Relaxed structures: HfS2

Biaxial strain was applied to HfS2 in the (0001) plane. Positive strain is tensile. The atoms and the rest of the lattice relaxed, so that the only stress is the imposed one.

HfS2 (P-3m1), -1% biaxial strain in the (0001) plane, relaxed in PBE+D3(BJ) (GPAW):
{"group": "P-3m1", "cell": {"a": 3.569, "c": 5.768}, "sites": [["Hf", "1a", 0, 0, 0], ["S", "2d", "1/3", "2/3", 0.2556]]}

HfS2 (P-3m1), -2% biaxial strain in the (0001) plane, relaxed in PBE+D3(BJ) (GPAW):
{"group": "P-3m1", "cell": {"a": 3.533, "c": 5.788}, "sites": [["Hf", "1a", 0, 0, 0], ["S", "2d", "1/3", "2/3", 0.2575]]}

HfS2 (P-3m1), -3% biaxial strain in the (0001) plane, other dimensions held, relaxed in PBE+D3(BJ) (GPAW):
{"group": "P-3m1", "cell": {"a": 3.497, "c": 5.746}, "sites": [["Hf", "1a", 0, 0, 0], ["S", "2d", "1/3", "2/3", 0.2618]]}
